Computed properties of MoMnAs2 (P-3m1)

This crystal was derived from CrWAs2 (P-3m1; itself made from CrAs by substitution) by replacing Cr by Mo, then replacing W by Mn.

Method
PBEsol: plane-wave DFT (our DFT code), gave the structure
SevenNet-0: machine-learned potential, relaxed for itself
MS2: meta-GGA DFT (GPAW), at the PBEsol geometry

Computing times, on virtual CPUs of a shared Intel Xeon (Granite Rapids) server
Method | k-points | One run
PBEsol (our DFT code) | 12×12×5 | 1.9 min on 1 CPU
MS2 (GPAW) | 12×12×5 | not given
SevenNet-0 | n/a | under 1 s on 1 CPU
One run is the wall time to compute the 4-atom cell from scratch, at fixed geometry with those k-points, plus any analysis of its bands, orbitals and charges, which differs between methods.

A machine-learned potential finds that this structure, once disturbed, distorts and gains at least 93 meV per atom. The density of states is a broadened average over interpolated bands, and can be 20% or more from the value at the Fermi level itself. The formation energy's elemental references include antiferromagnetic fcc Mn. Bulk MoMnAs2 was computed with parallel spins. At its relaxed geometry under PBEsol, the lower of two antiparallel starts ends about 15 meV per magnetic atom lower, so the moment, gap and stability given are not the ground state's.

Properties
Property | PBEsol | SevenNet-0 | MS2
Formation energy (eV/atom) | −0.236 | −0.272 | n/a
Spin moment per atom (μB) | 0.45 | n/a | 0.52
Volume per atom (Å³) | 14.93 | 16.34 | n/a
Bulk modulus (GPa) | 149 | 179 | n/a
Density of states at E_F (states/eV per atom) | 0.65 | n/a | 0.51
Shear modulus (GPa) | 89 | 31 | n/a

It has no band gap in PBEsol, and the states at the Fermi level are mainly Mn d and Mo d.

Stability
At 0 K, PBEsol finds no imaginary vibration at the zone centre, though SevenNet-0 finds it unstable, with imaginary vibration in a supercell of 32 atoms (down to 76i cm⁻¹).

Structure
The crystal is trigonal (P-3m1). Its primitive cell in extended XYZ format, in Å:
4
Lattice="3.3232 0 0 -1.6616 2.878 0 0 0 6.2448" pbc="T T T"
Mo 0 0 0
As 0 1.919 1.677
As 1.662 0.959 4.568
Mn 0 0 3.122